Crystal record: CaTiPd4P4 (C2/m)

CaTiPd4P4 was modelled from CaHfPd4P4 (C2/m; itself made from EuPd2As2 by substitution) by replacing Hf by Ti.

Structure relaxed by r2SCAN in the program VASP. Also run on that structure: PW91+SOC (GPAW) and all-electron PBEsol (FLEUR). Relaxed separately: PBE (VASP).

Computing times, on virtual CPUs of a shared server
Method | k-points | One run
r2SCAN (VASP) | 8×8×4 | not given
PBE (VASP) | 8×8×4 | not given
PW91+SOC (GPAW) | 8×8×4 | 4.7 min on 8 CPUs
PBEsol (FLEUR) | 8×8×4 | not given
revTPSS (VASP) | 8×8×4 | not given
One run is the wall time to compute the 10-atom cell from scratch, at fixed geometry with those k-points, plus any analysis of its bands, orbitals and charges, which differs between methods.

A machine-learned potential finds that this structure, once disturbed, distorts and gains at least 20 meV per atom. The density of states is a broadened average over interpolated bands, and can be 20% or more from the value at the Fermi level itself. The formation energy's elemental references include orthorhombic P.

Property | Method and value
Formation energy (eV/atom) | r2SCAN gives −0.712, PBE gives −0.658
Volume per atom (Å³) | r2SCAN gives 15.93, PBE gives 16.12
Density of states at E_F (states/eV per atom) | r2SCAN gives 0.39, PBE gives 0.51, PW91+SOC gives 0.47, PBEsol gives 0.47

It has no band gap in r2SCAN, and the states at the Fermi level are mainly Ti d and Pd d. Local-orbital PBE in the program CP2K has no result, as its relaxation didn't settle in 14 steps. The machine-learned potential SevenNet-0 has no result, as it relaxes the crystal to another structure.

{"space_group": "C2/m (No. 12)", "abc_angstrom": [11.426, 3.877, 7.664], "angles": [90, 110.21, 90], "sites": [["P", "4i", 0.088, 0, 0.8341], ["P", "4i", 0.1114, 0, 0.2848], ["Ca", "2d", 0, 0.5, 0.5], ["Pd", "4i", 0.2716, 0, 0.6424], ["Pd", "4i", 0.2953, 0, 0.1406], ["Ti", "2b", 0, 0.5, 0]]}